Relaxed structures: V6MoFe

Superlattices of V6MoFe and Ti6MoFe were built with (111) interfaces. Each has n planes of V and then n of Ti, and n was varied. Each stands free: its atoms and lattice relaxed, so the two kinds of layer share one in-plane lattice. The two pure crystals are given unstrained, in the same structure.

V6MoFe (Pm-3), relaxed in PBEsol:
{"group": "Pm-3", "cell": {"a": 4.696}, "sites": [["Fe", "1b", 0.5, 0.5, 0.5], ["Mo", "1a", 0, 0, 0], ["V", "6f", 0, 0.5, 0.2569]]}

V6MoFe (Pm-3), relaxed in HSE06:
{"group": "Pm-3", "cell": {"a": 4.696}, "sites": [["Fe", "1b", 0.5, 0.5, 0.5], ["Mo", "1a", 0, 0, 0], ["V", "6f", 0, 0.5, 0.2573]]}

Ti3V3MoFe (R3), 1 + 1 superlattice, relaxed in PBEsol:
{"group": "R3", "cell": {"a": 6.981, "c": 7.977}, "sites": [["Fe", "3a", 0, 0, 0.5082], ["Mo", "3a", 0, 0, 0.9911], ["Ti", "9b", 0.006, 0.7616, 0.2536], ["V", "9b", 0.0961, 0.4271, 0.4133]]}

Ti3V3MoFe (R3), 1 + 1 superlattice, relaxed in HSE06:
{"group": "R3", "cell": {"a": 7.28, "c": 7.513}, "sites": [["Fe", "3a", 0, 0, 0.525], ["Mo", "3a", 0, 0, 0.9718], ["Ti", "9b", 0.1079, 0.6695, 0.9314], ["V", "9b", 0.0088, 0.2521, 0.7364]]}

Ti3V3MoFe (R-3), 2 + 2 superlattice, relaxed in PBEsol:
{"group": "R-3", "cell": {"a": 6.82, "c": 16.682}, "sites": [["Fe", "6c", 0, 0, 0.2512], ["Mo", "3a", 0, 0, 0], ["Mo", "3b", 0, 0, 0.5], ["Ti", "18f", 0.0029, 0.2531, 0.1233], ["V", "18f", 0.0167, 0.7599, 0.3702]]}

Ti3V3MoFe (R-3), 2 + 2 superlattice, relaxed in HSE06:
{"group": "R-3", "cell": {"a": 7.119, "c": 15.614}, "sites": [["Fe", "6c", 0, 0, 0.2479], ["Mo", "3a", 0, 0, 0], ["Mo", "3b", 0, 0, 0.5], ["Ti", "18f", 0.0165, 0.2454, 0.1255], ["V", "18f", 0.0234, 0.7747, 0.3681]]}

Ti6MoFe (Pm-3), unstable to distortion according to a learned potential, relaxed in PBEsol:
{"group": "Pm-3", "cell": {"a": 4.942}, "sites": [["Fe", "1b", 0.5, 0.5, 0.5], ["Mo", "1a", 0, 0, 0], ["Ti", "6f", 0, 0.5, 0.259]]}

Ti6MoFe (Pm-3), unstable to distortion according to a learned potential, relaxed in HSE06:
{"group": "Pm-3", "cell": {"a": 4.969}, "sites": [["Fe", "1b", 0.5, 0.5, 0.5], ["Mo", "1a", 0, 0, 0], ["Ti", "6f", 0, 0.5, 0.2608]]}
